Relaxed structures: Y3Pt2AuZn3

In Y3Pt2AuZn3, one Pt atom in 6 was replaced by Mn or Ni. All runs used one cell of 27 atoms, in which the atoms and the lattice relaxed.

Y3Pt2AuZn3 (P31m), relaxed in r2SCAN:
{"group": "P31m", "cell": {"a": 7.319, "c": 3.838}, "sites": [["Au", "1a", 0, 0, 0.0013], ["Pt", "2b", "1/3", "2/3", 0.4997], ["Y", "3c", 0, 0.5909, 0.9994], ["Zn", "3c", 0, 0.2576, 0.5003]]}

Y3Pt2AuZn3 (P31m), relaxed in PBEsol:
{"group": "P31m", "cell": {"a": 7.26, "c": 3.799}, "sites": [["Au", "1a", 0, 0, 0.9987], ["Pt", "2b", "1/3", "2/3", 0.5003], ["Y", "3c", 0, 0.5912, 0.0006], ["Zn", "3c", 0, 0.2584, 0.4996]]}

Y3Pt2AuZn3 (P31m), relaxed in r2SCAN+rVV10:
{"group": "P31m", "cell": {"a": 7.288, "c": 3.821}, "sites": [["Au", "1a", 0, 0, 0.9989], ["Pt", "2b", "1/3", "2/3", 0.5002], ["Y", "3c", 0, 0.5908, 0.0005], ["Zn", "3c", 0, 0.2574, 0.4997]]}

Mn substituting for Pt in Y3Pt2AuZn3 (P31m), 1 in 6, spin-polarized, relaxed in r2SCAN:
{"group": "R3", "cell": {"a": 12.674, "c": 11.599}, "sites": [["Au", "9b", 0.0008, 0.3353, 0.6666], ["Mn", "3a", 0, 0, 0.4987], ["Pt", "3a", 0, 0, 0.1694], ["Pt", "3a", 0, 0, 0.8316], ["Pt", "9b", 0.0017, 0.6704, 0.5], ["Y", "9b", 0.0593, 0.8644, 0.001], ["Y", "9b", 0.062, 0.8614, 0.6722], ["Y", "9b", 0.0623, 0.8606, 0.3269], ["Zn", "9b", 0.1695, 0.4165, 0.5004], ["Zn", "9b", 0.1714, 0.4189, 0.8336], ["Zn", "9b", 0.1744, 0.4267, 0.1659]]}

Mn substituting for Pt in Y3Pt2AuZn3 (P31m), 1 in 6, spin-polarized, relaxed in PBEsol:
{"group": "R3", "cell": {"a": 12.544, "c": 11.45}, "sites": [["Au", "9b", 0.0001, 0.3341, 0.3332], ["Mn", "3a", 0, 0, 0.1656], ["Pt", "3a", 0, 0, 0.4999], ["Pt", "3a", 0, 0, 0.8341], ["Pt", "9b", 0.0006, 0.669, 0.1667], ["Y", "9b", 0.0603, 0.8628, 0.3362], ["Y", "9b", 0.0604, 0.8639, 0.6675], ["Y", "9b", 0.0615, 0.863, 0.9965], ["Zn", "9b", 0.1707, 0.4176, 0.1674], ["Zn", "9b", 0.1721, 0.4187, 0.4995], ["Zn", "9b", 0.1759, 0.4285, 0.8331]]}

Mn substituting for Pt in Y3Pt2AuZn3 (P31m), 1 in 6, spin-polarized, relaxed in r2SCAN+rVV10:
{"group": "R3", "cell": {"a": 12.619, "c": 11.544}, "sites": [["Au", "9b", 0.0005, 0.335, 0.6666], ["Mn", "3a", 0, 0, 0.4988], ["Pt", "3a", 0, 0, 0.1691], ["Pt", "3a", 0, 0, 0.8318], ["Pt", "9b", 0.0015, 0.6701, 0.5], ["Y", "9b", 0.0595, 0.8643, 0.001], ["Y", "9b", 0.0619, 0.8615, 0.6718], ["Y", "9b", 0.062, 0.8607, 0.3273], ["Zn", "9b", 0.1695, 0.4167, 0.5005], ["Zn", "9b", 0.1713, 0.4188, 0.8334], ["Zn", "9b", 0.1741, 0.4264, 0.1661]]}

Ni substituting for Pt in Y3Pt2AuZn3 (P31m), 1 in 6, relaxed in r2SCAN:
{"group": "R3", "cell": {"a": 12.634, "c": 11.492}, "sites": [["Au", "9b", 0.0004, 0.3335, 0.9996], ["Ni", "3a", 0, 0, 0.1662], ["Pt", "3a", 0, 0, 0.5004], ["Pt", "3a", 0, 0, 0.8337], ["Pt", "9b", 0, 0.6665, 0.5001], ["Y", "9b", 0.059, 0.8647, 0.3316], ["Y", "9b", 0.0603, 0.865, 0.0016], ["Y", "9b", 0.0608, 0.8632, 0.6674], ["Zn", "9b", 0.1712, 0.4187, 0.1666], ["Zn", "9b", 0.1713, 0.4184, 0.4999], ["Zn", "9b", 0.175, 0.4266, 0.8332]]}

Ni substituting for Pt in Y3Pt2AuZn3 (P31m), 1 in 6, relaxed in PBEsol:
{"group": "R3", "cell": {"a": 12.529, "c": 11.376}, "sites": [["Au", "9b", 0.0007, 0.3334, 0.3329], ["Ni", "3a", 0, 0, 0.4997], ["Pt", "3a", 0, 0, 0.1664], ["Pt", "3a", 0, 0, 0.8342], ["Pt", "9b", 0.0004, 0.6669, 0.1668], ["Y", "9b", 0.0592, 0.8649, 0.6652], ["Y", "9b", 0.0602, 0.8652, 0.3348], ["Y", "9b", 0.0613, 0.8632, 0.0006], ["Zn", "9b", 0.1718, 0.4189, 0.5001], ["Zn", "9b", 0.1719, 0.4187, 0.833], ["Zn", "9b", 0.1753, 0.4263, 0.1665]]}

Ni substituting for Pt in Y3Pt2AuZn3 (P31m), 1 in 6, relaxed in r2SCAN+rVV10:
{"group": "R3", "cell": {"a": 12.58, "c": 11.439}, "sites": [["Au", "9b", 0.0005, 0.3335, 0.333], ["Ni", "3a", 0, 0, 0.4996], ["Pt", "3a", 0, 0, 0.1668], ["Pt", "3a", 0, 0, 0.8338], ["Pt", "9b", 0.0001, 0.6666, 0.8334], ["Y", "9b", 0.059, 0.8648, 0.6649], ["Y", "9b", 0.0601, 0.865, 0.335], ["Y", "9b", 0.0609, 0.8632, 0.0007], ["Zn", "9b", 0.1712, 0.4186, 0.5], ["Zn", "9b", 0.1712, 0.4183, 0.8331], ["Zn", "9b", 0.1748, 0.4263, 0.1666]]}
